Monoclinic Nb2S3 from first principles

Nb2S3 was modelled from Nb2Te3 (C2/m) by replacing Te by S.

Method
GPAW relaxed the cell in PBEsol, with GPAW's PBE PAW data sets, plane waves to 450 eV, Gaussian smearing of 0.1 eV. That geometry also served for SCAN+rVV10 (VASP). A copy was also relaxed with the machine-learned potential MACE-MPA-0.

Computing times, on virtual CPUs of a shared Intel Xeon server
Method | k-points | One run
PBEsol (GPAW) | 9×9×9 | 6.2 min on 8 CPUs
r2SCAN (VASP) | 9×9×9 | not given
SCAN+rVV10 (VASP) | 9×9×9 | not given
MACE-MPA-0 | n/a | under 1 s on 1 CPU
One run is the wall time to compute the 10-atom cell from scratch, at fixed geometry with those k-points, plus any analysis of its bands, orbitals and charges, which differs between methods.

The formation energy's elemental references include the S8 molecule. SCAN+rVV10 is the meta-GGA SCAN with nonlocal correlation for dispersion forces. The density of states is a broadened average over interpolated bands, and can be 20% or more from the value at the Fermi level itself.

Structure
The crystal is monoclinic (C2/m). Its primitive cell in POSCAR format:
Nb2S3
1.0
0 -3.2701 0
-6.6494 1.635 0.1443
-1.365 1.635 -7.8768
Nb S
4 6
Direct
0.8483 0.0606 0.6361
0.1517 0.9394 0.3639
0.7446 0.6236 0.8656
0.2554 0.3764 0.1344
0.9072 0.6435 0.1709
0.0928 0.3565 0.8291
0.6348 0.7283 0.5412
0.3652 0.2717 0.4588
0.6201 0.0917 0.1486
0.3799 0.9083 0.8514

Stability
At 0 K, MACE-MPA-0 finds no imaginary vibration in a supercell of 80 atoms.

Properties
Method | Formation energy (eV/atom) | Volume per atom (Å³) | Bulk modulus (GPa) | Density of states within 0.4 eV of E_F (states/eV per atom)
PBEsol | −1.235 | 17.19 | n/a | 0.42
MACE-MPA-0 | −1.045 | 18.10 | 61 | n/a
SCAN+rVV10 | n/a | n/a | n/a | 0.37

It has no band gap in PBEsol, and the states at the Fermi level are mainly Nb d.